Relaxed structures: MoCrNi2

Biaxial strain was applied to MoCrNi2 in the (001) plane. Positive strain is tensile. The atoms and the rest of the lattice relaxed, so that the only stress is the imposed one.

MoCrNi2 (P4/mmm), -2.4% biaxial strain in the (001) plane, relaxed in PBE (VASP) (doubtful):
{"group": "P4/mmm", "cell": {"a": 2.49, "c": 7.692}, "sites": [["Cr", "1b", 0, 0, 0.5], ["Mo", "1a", 0, 0, 0], ["Ni", "2h", 0.5, 0.5, 0.2672]]}

MoCrNi2 (P4/mmm), -1.2% biaxial strain in the (001) plane, relaxed in PBE (VASP) (doubtful):
{"group": "P4/mmm", "cell": {"a": 2.52, "c": 7.603}, "sites": [["Cr", "1b", 0, 0, 0.5], ["Mo", "1a", 0, 0, 0], ["Ni", "2h", 0.5, 0.5, 0.2675]]}

MoCrNi2 (P4/mmm), +1.2% biaxial strain in the (001) plane, relaxed in PBE (VASP) (doubtful):
{"group": "P4/mmm", "cell": {"a": 2.581, "c": 7.41}, "sites": [["Cr", "1b", 0, 0, 0.5], ["Mo", "1a", 0, 0, 0], ["Ni", "2h", 0.5, 0.5, 0.2681]]}

MoCrNi2 (P4/mmm), +2.4% biaxial strain in the (001) plane, relaxed in PBE (VASP) (doubtful):
{"group": "P4/mmm", "cell": {"a": 2.612, "c": 7.316}, "sites": [["Cr", "1b", 0, 0, 0.5], ["Mo", "1a", 0, 0, 0], ["Ni", "2h", 0.5, 0.5, 0.268]]}

MoCrNi2 (P4/mmm), +2.4% biaxial strain in the (001) plane, other dimensions held, relaxed in PBE (VASP) (doubtful):
{"group": "P4/mmm", "cell": {"a": 2.612, "c": 7.507}, "sites": [["Cr", "1b", 0, 0, 0.5], ["Mo", "1a", 0, 0, 0], ["Ni", "2h", 0.5, 0.5, 0.2681]]}
